Orthorhombic InBP2 from first principles

This crystal was built from GaBP2 (Pmc21; itself made from BP by substitution) by replacing Ga by In.

How was it computed?
r2SCAN: meta-GGA DFT (VASP), gave the structure
HSE06: hybrid DFT (VASP), at the r2SCAN geometry

Computing times, on virtual CPUs of a shared Intel Xeon server
Method | k-points | One run
r2SCAN (VASP) | 7×4×4 | 2.4 min on 1 CPU
TPSS (VASP) | 7×4×4 | 3.8 min on 1 CPU
MS1 (VASP) | 7×4×4 | 2.7 min on 1 CPU
M06-2X (VASP) | 4×2×3 | 6.4 min on 2 CPUs
HSE06 (VASP) | 4×2×3 | 3.9 min on 2 CPUs
One run is the wall time to compute the 8-atom cell from scratch, at fixed geometry with those k-points, plus any analysis of its bands, orbitals and charges, which differs between methods.

The formation energy's elemental references include orthorhombic P. A mobility here is the drift mobility that phonons alone allow, with no impurities, defects or alloy disorder; a Hall mobility can be 0.6 to 2 times that. It is from the Boltzmann equation at the r2SCAN geometry, with bands fitted to a separate HSE06 run and spin–orbit coupling added. The phonons and couplings are PBEsol's, as the program for them takes no meta-GGA. The phonons are adjusted to match the speeds of sound and zone-centre vibrations of r2SCAN (VASP), and PBEsol's permittivity is lowered by a rule tuned to measured ones. In tests with r2SCAN the mobility was 0.7 to 1.2 times the highest measured one for the purest crystals (Si, Ge, GaAs and InP). Across 33 crystals this ratio was typically 1.3, as it was with PBEsol, and between 0.8 and 5 in four cases out of five. A change of under about 10% can be numerical.

What does the calculation predict?
Property | r2SCAN | HSE06
Band gap (eV) | 0.25 | 0.66
Formation energy (eV/atom) | −0.117 | n/a
Volume per atom (Å³) | 17.73 | n/a
Electron mobility at 300 K (mean over directions), in cm²/(V s) | 185 | n/a

M06-2X typically makes a semiconductor's gap 2.3 eV too wide. The hybrid M06-2X in the program VASP disagrees on the band gap, giving 3.00 eV. Local-orbital PBEsol in the program GPAW disagrees on the band gap, giving 0.00 eV.

What is known of its stability?
At 0 K, r2SCAN finds no imaginary vibration at the zone centre.

Where are the atoms?
The crystal is orthorhombic (Pmc21). Its primitive cell in POSCAR format:
InBP2
1.0
3.562 0 0
0 6.5638 0
0 0 6.066
B P In
2 4 2
Direct
0 0.3589 0.0002
0 0.6411 0.5002
0.5 0.2119 0.0851
0 0.3817 0.6672
0 0.6183 0.1672
0.5 0.7881 0.5851
0.5 0.1677 0.4974
0.5 0.8323 0.9974